TlGaO2 (Ima2)

The starting structure is a calculated one from the Open Quantum Materials Database.

How was it computed?
HSE06: hybrid DFT (VASP), gave the structure
r2SCAN: meta-GGA DFT (VASP), relaxed for itself
RPA@r2SCAN: random-phase approximation (VASP), at the HSE06 geometry

Computing times, on virtual CPUs of a shared AMD EPYC server
Method | k-points | One run
HSE06 (VASP) | 3×3×3 | 4 min on 12 CPUs
r2SCAN (VASP) | 7×7×7 | 5.5 min on 2 CPUs
mBJ (VASP) | 7×7×7 | 3.7 min on 2 CPUs
v2-sregTM (VASP) | 7×7×7 | 4.3 min on 2 CPUs
r2SCANh (VASP) | 3×3×3 | 5.7 min on 8 CPUs
RPA@r2SCAN (VASP) | n/a | 69 min on 16 CPUs
HSE06+BSE (VASP) | 6×6×6 | 22 min on 16 CPUs
One run is the wall time to compute the 8-atom cell from scratch, at fixed geometry with those k-points, plus any analysis of its bands, orbitals and charges, which differs between methods. Semilocal runs correct the energies, forces and stresses of HSE06 (VASP) and r2SCANh (VASP) for a coarse k-mesh, and a single run's time leaves them out. The time of a method with +BSE in its name includes its semilocal bands and screening, but not the run whose gap it borrows. The RPA's time for a cell covers about twenty starts of its program, on the primitive cell and several k-meshes, which count as one run.

Spin-orbit coupling is left out of the properties listed below, though the crystal holds Tl. The RPA's numerical error is about 5 meV per atom in a crystal with a clear gap and 15 in one without, or at times three times that, so it doesn't resolve smaller differences. The HSE06 k-mesh is coarse, which can put its gap about 0.05 eV off.

What does the calculation predict?
Property | Method and value
Band gap (eV) | HSE06 gives 3.36, r2SCAN gives 2.73
Formation energy (eV/atom) | HSE06 gives −1.464, r2SCAN gives −1.592, RPA@r2SCAN gives −1.613
Volume per atom (Å³) | HSE06 gives 15.92, r2SCAN gives 15.77
Harmonic-mean electron mass (m_e) | r2SCAN gives 0.503
Harmonic-mean hole mass (m_e) | r2SCAN gives 1.38

In HSE06 the gap is indirect. Excitons were added by the Bethe-Salpeter equation (HSE06+BSE, in VASP), on r2SCAN bands moved rigidly to the gap of HSE06. The equation's k-mesh and limited bands can put its refractive index 5% off, or 10% near the absorption edge. HSE06's gap is often 1 to 3 eV too narrow in a wide-gap crystal, and about 1 eV in a thin film, which puts the excitons too low by as much, and an index up to 15% too high. In HSE06+BSE, the mean refractive index at 589 nm is 2.61.

What is known of its stability?
At 0 K, the machine-learned potential MACE-MPA-0 finds no imaginary vibration in a supercell of 64 atoms.

Where are the atoms?
The crystal is orthorhombic (Ima2). Its primitive cell in extended XYZ format, in Å:
8
Lattice="-2.9052 4.0417 2.7113 2.9052 -4.0417 2.7113 2.9052 4.0417 -2.7113" pbc="T T T"
O 0 0 2.036
O 2.905 0 2.036
O -1.453 5.439 1.679
O 1.453 2.645 1.679
Ga 1.453 1.025 2.587
Ga 1.453 3.017 -0.124
Tl 4.358 1.007 0.013
Tl -1.453 3.035 2.724

Tl has 3 O at 2.62 to 2.69 Å; Ga has 4 O at 1.84 to 1.86 Å.